Relaxed structures: GeSb2Te4

The amount of Si in a sheet of GeSb2Te4 was varied, by putting it in place of one Sb atom (site 2 of 2) in cells of 28 and 14 atoms. In each cell the atoms and the in-plane lattice relaxed.

Si substituting for Sb (site 2 of 2) in a sheet of GeSb2Te4, 12.5% Si, relaxed in PBEsol (Quantum ESPRESSO):
28
Lattice="8.3104 0 0 -4.1552 7.197 0 0 0 24.0227" pbc="T T F"
Te 4.155 0 6.557
Te 2.091 3.606 6.551
Te 6.22 3.606 6.551
Te 4.155 7.182 6.551
Ge 2.067 1.205 7.954
Ge 6.243 1.205 7.954
Ge 0 4.786 7.954
Ge 4.155 4.798 8.024
Te 0 2.399 9.992
Te 4.155 2.36 10.03
Te -2.044 6.017 10.03
Te 2.044 6.017 10.03
Sb 2.083 3.602 11.761
Sb 6.227 3.602 11.761
Sb 4.155 7.191 11.761
Sb 4.155 0 12.009
Te 2.001 1.244 13.819
Te 6.31 1.244 13.819
Te 0 4.709 13.819
Te 4.155 4.798 13.756
Si 0 2.399 15.756
Sb 4.155 2.389 15.768
Sb -2.069 6.003 15.768
Sb 2.069 6.003 15.768
Te 0 0.204 17.36
Te -1.901 3.497 17.36
Te 1.901 3.497 17.36
Te 4.155 0 17.504

Si substituting for Sb (site 2 of 2) in a sheet of GeSb2Te4, 25% Si, relaxed in PBEsol (Quantum ESPRESSO):
14
Lattice="-6.1849 3.5708 0 -2.0465 -3.5447 0 0 0 24.0227" pbc="T T F"
Te -4.117 0.014 6.495
Te -6.148 3.549 6.509
Ge -2.032 1.173 7.9
Ge -6.16 1.193 7.999
Te -2.1 -1.151 9.991
Te -4.098 2.366 10.048
Sb -6.184 3.57 11.723
Sb -4.129 0.021 11.999
Te -6.259 1.25 13.827
Te -1.974 1.14 13.925
Si -2.099 -1.151 15.796
Sb -4.12 2.378 15.765
Te -0.162 0.093 17.272
Te -3.967 -0.073 17.413
